Relaxed structures: ScSbSe2Te

In a sheet of ScSbSe2Te, every Sb atom was replaced by As, In or Bi. Each began in the structure of ScSbSe2Te, and the atoms and the in-plane lattice relaxed within its symmetry.

A sheet of ScSbSe2Te, relaxed in PBEsol (VASP):
5
Lattice="3.9843 0 0 -1.9921 3.4505 0 0 0 19.8062" pbc="T T F"
Te 0 0 6.542
Sc 0 2.3 8.152
Se 1.992 1.15 9.794
Sb 0 0 11.735
Se 0 2.3 13.262

A sheet of ScAsSe2Te, relaxed in PBEsol (VASP):
5
Lattice="3.8504 0 0 -1.9252 3.3345 0 0 0 19.561" pbc="T T F"
Te 0 0 6.429
Sc 0 2.223 8.118
Se 1.925 1.112 9.804
As 0 0 11.579
Se 0 2.223 12.952

A sheet of ScInSe2Te, unstable to distortion according to a learned potential, relaxed in PBEsol (VASP):
5
Lattice="3.9521 0 0 -1.9761 3.4226 0 0 0 19.8214" pbc="T T F"
Te 0 0 6.574
Sc 0 2.282 8.19
Se 1.976 1.141 9.892
In 0 0 11.771
Se 0 2.282 13.104

A sheet of ScBiSe2Te, relaxed in PBEsol (VASP):
5
Lattice="4.0399 0 0 -2.0199 3.4986 0 0 0 20.0936" pbc="T T F"
Te 0 0 6.682
Sc 0 2.332 8.261
Se 2.02 1.166 9.884
Bi 0 0 11.901
Se 0 2.332 13.482

A sheet of ScAsSe2Te, held on the lattice of ScSbSe2Te, relaxed in PBEsol (VASP):
5
Lattice="3.9844 0 0 -1.9922 3.4506 0 0 0 19.8062" pbc="T T F"
Te 0 0 6.659
Sc 0 2.3 8.279
Se 1.992 1.15 9.914
As 0 0 11.663
Se 0 2.3 12.971
